Au2P2TeSe3 (P1)

Au2P2TeSe3 was derived from AuPS2 (Cm) by replacing 75% of the S by Se in an ordered pattern, then replacing S by Te.

Method
The geometry is from r2SCAN+D3(BJ) (500 eV cutoff). Values from the hybrid HSE06+D3(BJ) and rVV10 follow a separate relaxation.

Computing times, on virtual CPUs of a shared AMD EPYC server
Method | k-points | One run
r2SCAN+D3(BJ) | 7×6×6 | 2.4 min on 2 CPUs
rVV10 | 7×6×6 | 3.2 min on 1 CPU
r2SCAN | 7×6×6 | 2.1 min on 2 CPUs
HSE06+D3(BJ) | 6×5×5 | 3.7 min on 4 CPUs
One run is the wall time to compute the 8-atom cell from scratch, at fixed geometry with those k-points, plus any analysis of its bands, orbitals and charges, which differs between methods.

The formation energy's elemental references include orthorhombic P. HSE06+D3(BJ): In tests on layered crystals, this functional made a layer's own lattice about 1% too small, and put the layers about 3% too close. HSE06+D3(BJ) tends to make a metal's bands too wide and its moments too large, so a GGA is often nearer to measurement. The density of states is a broadened average over interpolated bands, and can be 20% or more from the value at the Fermi level itself.

Properties
Property | Method and value
Formation energy (eV/atom) | r2SCAN+D3(BJ) gives −0.030, HSE06+D3(BJ) gives 0.047, rVV10 gives 0.019
Volume per atom (Å³) | r2SCAN+D3(BJ) gives 24.58, HSE06+D3(BJ) gives 22.87, rVV10 gives 25.64
Bulk modulus (GPa) | HSE06+D3(BJ) gives 43, rVV10 gives 34
Density of states at E_F (states/eV per atom) | r2SCAN+D3(BJ) gives 0.14, HSE06+D3(BJ) gives 0.08, rVV10 gives 0.23
Shear modulus (GPa) | HSE06+D3(BJ) gives 21, rVV10 gives 15

It has no band gap in r2SCAN+D3(BJ). It has none in HSE06+D3(BJ) either.

Stability
At 0 K, r2SCAN+D3(BJ) finds no imaginary vibration at the zone centre.

Structure
The crystal is triclinic, P1 (No. 1), with a = 5.816 Å, b = 5.819 Å, c = 6.359 Å, α = 91.4°, β = 111.6°, γ = 99.3°. Its sites are P (0.348, 0.092, 0.880), (0.848, 0.590, 0.872); Se (0.316, 0.962, 0.554), (0.833, 0.433, 0.561), (0.646, 0.936, 0.156); Te (0.168, 0.438, 0.204); Au (0.996, 0.000, 0.991), (0.500, 0.501, 0.994).